Computed properties of Zn2Si2PSb3 (C2)

This crystal was built from Zn2Si2PAs3 (C2) by replacing As by Sb.

VASP relaxed the cell in PBEsol, with PBE PAW potentials (Si, P, Zn, Sb), a 450 eV cutoff, Gaussian smearing of 0.02 eV. That geometry also served for PBEsol+SOC (GPAW). A copy was also relaxed with the hybrid HSE06 (VASP).

Computing times, on virtual CPUs of a shared Intel Xeon server
Method | k-points | One run
PBEsol (VASP) | 5×5×5 | not given
PBEsol+SOC (GPAW) | 5×5×5 | 15 min on 2 CPUs
r2SCAN (GPAW) | 5×5×5 | 7 min on 8 CPUs
TASK (GPAW) | 5×5×5 | 5.5 min on 8 CPUs
HSE06 (VASP) | 3×3×3 | not given
One run is the wall time to compute the 8-atom cell from scratch, at fixed geometry with those k-points, plus any analysis of its bands, orbitals and charges, which differs between methods. Semilocal runs correct the energies, forces and stresses of HSE06 (VASP) for a coarse k-mesh, and a single run's time leaves them out.

The formation energy's elemental references include orthorhombic P. The HSE06 k-mesh is coarse, which can put its gap about 0.05 eV off.

The crystal is monoclinic (C2). Its primitive cell in fractional coordinates:
a, b, c = 7.053, 7.053, 5.843 Å; α, β, γ = 113.59°, 113.59°, 49.35°
Si 0.5901 0.647 0.388
Si 0.353 0.4099 0.612
P 0.255 0.745 0.5
Zn 0.1306 0.0998 0.8415
Zn 0.9002 0.8694 0.1585
Sb 0.7322 0.2678 0
Sb 0.4891 0.0119 0.2491
Sb 0.9881 0.5109 0.7509

Zn has 1 P at 2.36 and 3 Sb at 2.59 to 2.65 Å; Si has 1 P at 2.29 and 3 Sb at 2.57 to 2.60 Å.

Property | PBEsol | HSE06 | PBEsol+SOC
Band gap (eV) | 0.60 | 1.31 | 0.47
Formation energy (eV/atom) | −0.007 | −0.090 | n/a
Volume per atom (Å³) | 24.75 | 25.14 | n/a
Bulk modulus (GPa) | 64 | n/a | n/a
Harmonic-mean hole mass (m_e) | 0.13 | 0.17 | n/a
Shear modulus (GPa) | 36 | n/a | n/a

In PBEsol the gap is nearly direct; the valence edge is mainly Sb p and P p. Hartree-Fock in the program VASP has no result, as it failed a test of convergence.

At 0 K, PBEsol finds no imaginary vibration at the zone centre.